Relaxed structures: Hf3Zr2N5

One point defect at a time was put into Hf3Zr2N5: N vacancy (site 1 of 3); N vacancy (site 3 of 3); Zr vacancy. The perfect cell has 30 atoms. Its lattice was held, and the atoms relaxed.

A neutral N vacancy (site 1 of 3) in Hf3Zr2N5 (C2/m), 30-atom cell, relaxed in r2SCAN (VASP):
29
Lattice="4.8071 -2.7754 0 4.8071 2.7754 0 -1.6024 0.9251 13.1892" pbc="T T T"
Hf 4.805 -2.774 0.005
Hf 3.205 0.001 0.002
Hf 6.409 -0.001 0.002
N 3.204 -1.85 1.244
N 1.602 0.927 1.244
N 4.805 0.924 1.244
Zr 1.635 -0.944 2.649
Zr 4.804 -0.884 2.65
Zr 3.168 1.832 2.65
N 3.205 0.001 4.033
N 6.409 -0.001 4.033
Hf 3.166 -1.828 5.287
Hf 1.646 0.948 5.286
Hf 4.809 0.876 5.286
N 1.606 -0.927 6.613
N 4.81 -0.92 6.614
N 3.201 1.846 6.614
Hf 0.003 -0.002 7.903
Hf 3.206 0.001 7.906
Hf 6.409 -0.001 7.906
N 1.596 0.922 9.142
N 4.807 0.932 9.142
N 3.216 -1.857 9.151
Zr 1.603 -0.925 10.537
Zr 4.811 -0.918 10.537
Zr 3.201 1.843 10.537
N -0.01 0.006 11.932
N 3.205 -0.006 11.941
N 6.415 0.003 11.941

A neutral N vacancy (site 1 of 3) in Hf3Zr2N5 (C2/m), 30-atom cell, relaxed in PBEsol (VASP):
29
Lattice="4.7816 -2.7606 0 4.7816 2.7606 0 -1.5939 0.9202 13.0935" pbc="T T T"
Hf 4.779 -2.759 0.009
N 3.191 -1.843 1.253
N 1.59 0.92 1.253
N 4.779 0.924 1.253
Zr 1.639 -0.946 2.617
Zr 4.779 -0.865 2.619
Zr 3.138 1.815 2.619
N 3.189 0.002 3.989
N 6.374 -0.002 3.989
Hf 3.14 -1.813 5.256
Hf 1.646 0.948 5.255
Hf 4.784 0.861 5.255
N 1.593 -0.919 6.557
N 4.784 -0.92 6.558
N 3.189 1.838 6.558
Hf 0.003 -0.002 7.841
Hf 3.189 0 7.851
Hf 6.376 -0.002 7.851
N 3.198 -1.846 9.102
N 1.588 0.917 9.095
N 4.781 0.927 9.095
Zr 1.594 -0.921 10.463
Zr 4.784 -0.916 10.463
Zr 3.185 1.836 10.463
N -0.01 0.006 11.831
N 3.188 -0.007 11.839
N 6.381 0.003 11.839
Hf 1.593 0.922 13.091
Hf 4.78 0.92 13.091

A neutral N vacancy (site 3 of 3) in Hf3Zr2N5 (C2/m), 30-atom cell, relaxed in r2SCAN (VASP):
{"group": "C2/m", "cell": {"a": 5.551, "b": 9.614, "c": 13.318, "beta": 97.99}, "sites": [["Hf", "2a", 0, 0, 0], ["Hf", "4g", 0, 0.3327, 0], ["Hf", "4i", 0.192, 0, 0.5999], ["Hf", "8j", 0.2048, 0.3291, 0.5999], ["N", "4h", 0, 0.1667, 0.5], ["N", "4i", 0.1028, 0, 0.3048], ["N", "4i", 0.197, 0.5, 0.0952], ["N", "8j", 0.1007, 0.3337, 0.305], ["N", "8j", 0.199, 0.1662, 0.0958], ["Zr", "4i", 0.0992, 0.5, 0.7983], ["Zr", "8j", 0.1, 0.1667, 0.7984]]}

A neutral N vacancy (site 3 of 3) in Hf3Zr2N5 (C2/m), 30-atom cell, relaxed in PBEsol (VASP):
{"group": "C2/m", "cell": {"a": 5.521, "b": 9.563, "c": 13.222, "beta": 98.0}, "sites": [["Hf", "2a", 0, 0, 0], ["Hf", "4g", 0, 0.3327, 0], ["Hf", "4i", 0.1905, 0, 0.6004], ["Hf", "8j", 0.2059, 0.3282, 0.6004], ["N", "4h", 0, 0.1668, 0.5], ["N", "4i", 0.103, 0, 0.3041], ["N", "4i", 0.1971, 0.5, 0.0962], ["N", "8j", 0.1003, 0.3339, 0.3043], ["N", "8j", 0.1994, 0.1661, 0.0968], ["Zr", "4i", 0.0994, 0.5, 0.7983], ["Zr", "8j", 0.1001, 0.1668, 0.799]]}

A neutral Zr vacancy in Hf3Zr2N5 (C2/m), 30-atom cell, relaxed in r2SCAN (VASP):
29
Lattice="4.8071 -2.7754 0 4.8071 2.7754 0 -1.6024 0.9251 13.1892" pbc="T T T"
Hf 3.207 0.045 0.049
Hf 4.769 2.75 0.049
Hf 6.449 -0.023 0.05
N 3.205 -1.78 1.239
N 1.542 0.89 1.239
N 4.869 0.889 1.24
Zr 1.602 -0.924 2.67
Zr 4.806 -0.925 2.67
N 3.204 -0.056 4.045
N 0.048 0.029 4.045
N 6.36 0.028 4.045
Hf 8.011 0.862 5.221
Hf 1.656 0.957 5.221
Hf 4.753 0.957 5.221
N 1.602 -0.925 6.576
N 4.807 -0.925 6.576
N 3.204 1.851 6.607
Hf 3.205 0.01 7.915
Hf 6.416 -0.004 7.903
Hf 4.799 2.77 7.915
N 3.206 -1.848 9.139
N 1.601 0.923 9.139
N 4.809 0.924 9.138
Zr 4.814 -0.919 10.537
Zr 6.408 1.841 10.537
Zr 3.201 1.853 10.549
N 6.409 0 11.942
N 0 0 11.964
N 3.204 0 11.964

A neutral Zr vacancy in Hf3Zr2N5 (C2/m), 30-atom cell, relaxed in PBEsol (VASP):
29
Lattice="4.7816 -2.7606 0 4.7816 2.7606 0 -1.5939 0.9202 13.0935" pbc="T T T"
Hf 3.19 0.047 0.045
Hf 6.416 -0.023 0.045
Hf 4.742 2.735 0.045
N 3.188 -1.777 1.244
N 1.539 0.888 1.244
N 4.837 0.888 1.245
Zr 1.594 -0.919 2.64
Zr 4.781 -0.921 2.64
N 3.187 -0.053 4.001
N 0.046 0.027 4.001
N 6.33 0.026 4.001
Hf 1.643 0.95 5.19
Hf 4.732 0.949 5.19
Hf 7.969 0.863 5.19
N 1.594 -0.92 6.525
N 4.782 -0.921 6.525
N 3.187 1.841 6.556
Hf 6.382 -0.004 7.843
Hf 3.188 0.008 7.853
Hf 4.775 2.756 7.853
N 3.188 -1.839 9.095
N 1.593 0.919 9.095
N 4.783 0.92 9.095
Zr 4.787 -0.916 10.466
Zr 3.183 1.843 10.477
Zr 6.375 1.834 10.466
N 6.375 0 11.834
N 0 0.001 11.862
N 3.187 0 11.862
